Relaxed structures: GeSiO4

A uniaxial stress strained GeSiO4 along [001]. Positive strain is tensile. The atoms and the rest of the lattice relaxed, so that the only stress is the imposed one.

GeSiO4 (I41md), +0.75% uniaxial strain along [001], relaxed in PBEsol (VASP):
{"group": "I4_1md", "cell": {"a": 6.081, "c": 5.618}, "sites": [["Ge", "4a", 0, 0, 0], ["O", "8b", 0, 0.1919, 0.2618], ["O", "8b", 0, 0.1952, 0.7385], ["Si", "4a", 0, 0, 0.4993]]}

GeSiO4 (I41md), +1.5% uniaxial strain along [001], relaxed in PBEsol (VASP):
{"group": "I4_1md", "cell": {"a": 6.066, "c": 5.66}, "sites": [["Ge", "4a", 0, 0, 0], ["O", "8b", 0, 0.192, 0.2618], ["O", "8b", 0, 0.1954, 0.7386], ["Si", "4a", 0, 0, 0.4993]]}

GeSiO4 (I41md), +2.25% uniaxial strain along [001], relaxed in PBEsol (VASP):
{"group": "I4_1md", "cell": {"a": 6.051, "c": 5.701}, "sites": [["Ge", "4a", 0, 0, 0], ["O", "8b", 0, 0.1921, 0.2618], ["O", "8b", 0, 0.1956, 0.7386], ["Si", "4a", 0, 0, 0.4993]]}

GeSiO4 (I41md), +2.25% uniaxial strain along [001], other dimensions held, relaxed in PBEsol (VASP):
{"group": "I4_1md", "cell": {"a": 6.096, "c": 5.701}, "sites": [["Ge", "4a", 0, 0, 0.0001], ["O", "8b", 0, 0.1916, 0.2618], ["O", "8b", 0, 0.1949, 0.7385], ["Si", "4a", 0, 0, 0.4992]]}
